Relaxed structures: CoPtAl2

Films of CoPtAl2 with (110) faces were cut to different thicknesses. Each has the bulk's composition, and bare surfaces. Indices refer to the conventional cell of the ordered crystal (P4/mmm). The in-plane lattice was held at the bulk's, and all atoms relaxed.

The (110) surface of CoPtAl2 (P4/mmm), 4.2 Å film, spin-polarized, relaxed in PBE (VASP):
8
Lattice="5.8854 0 0 0 4.2409 0 0 0 15.1178" pbc="T T F"
Pt 0 0 6.441
Al 1.523 2.12 6.522
Al 4.362 2.12 6.522
Co 2.943 0 6.57
Co 2.943 2.12 8.547
Al 1.523 0 8.596
Al 4.362 0 8.596
Pt 0 2.12 8.677

The (110) surface of CoPtAl2 (P4/mmm), 6.4 Å film, spin-polarized, relaxed in PBE (VASP):
12
Lattice="5.8854 0 0 0 4.2409 0 0 0 17.2356" pbc="T T F"
Al 1.559 2.12 6.427
Al 4.326 2.12 6.427
Pt 0 0 6.558
Co 2.943 0 6.634
Al 1.576 0 8.618
Al 4.31 0 8.618
Pt 0 2.12 8.618
Co 2.943 2.12 8.618
Co 2.943 0 10.601
Pt 0 0 10.678
Al 1.559 2.12 10.809
Al 4.326 2.12 10.809

The (110) surface of CoPtAl2 (P4/mmm), 8.5 Å film, spin-polarized, relaxed in PBE (VASP):
16
Lattice="5.8854 0 0 0 4.2409 0 0 0 19.3534" pbc="T T F"
Al 1.562 2.12 6.424
Al 4.323 2.12 6.424
Pt 0 0 6.56
Co 2.943 0 6.625
Al 1.592 0 8.588
Al 4.294 0 8.588
Pt 0 2.12 8.676
Co 2.943 2.12 8.667
Pt 0 0 10.677
Co 2.943 0 10.686
Al 1.592 2.12 10.765
Al 4.294 2.12 10.765
Co 2.943 2.12 12.729
Pt 0 2.12 12.794
Al 1.562 0 12.93
Al 4.323 0 12.93
